Relaxed structures: NaF

Biaxial strain was applied to NaF in the (111) plane. Positive strain is tensile. The atoms and the rest of the lattice relaxed, so that the only stress is the imposed one.

NaF (Fm-3m), -2% biaxial strain in the (111) plane, relaxed in PBE (VASP):
{"group": "R-3m", "cell": {"a": 3.254, "c": 8.245}, "sites": [["F", "3b", 0, 0, 0.5], ["Na", "3a", 0, 0, 0]]}

NaF (Fm-3m), -1% biaxial strain in the (111) plane, relaxed in PBE (VASP):
{"group": "R-3m", "cell": {"a": 3.288, "c": 8.19}, "sites": [["F", "3b", 0, 0, 0.5], ["Na", "3a", 0, 0, 0]]}

NaF (Fm-3m), +1% biaxial strain in the (111) plane, relaxed in PBE (VASP):
{"group": "R-3m", "cell": {"a": 3.354, "c": 8.078}, "sites": [["F", "3b", 0, 0, 0.5], ["Na", "3a", 0, 0, 0]]}

NaF (Fm-3m), +2% biaxial strain in the (111) plane, relaxed in PBE (VASP):
{"group": "R-3m", "cell": {"a": 3.387, "c": 8.022}, "sites": [["F", "3b", 0, 0, 0.5], ["Na", "3a", 0, 0, 0]]}

NaF (Fm-3m), +2% biaxial strain in the (111) plane, other dimensions held, relaxed in PBE (VASP):
{"group": "R-3m", "cell": {"a": 3.387, "c": 8.134}, "sites": [["F", "3b", 0, 0, 0.5], ["Na", "3a", 0, 0, 0]]}
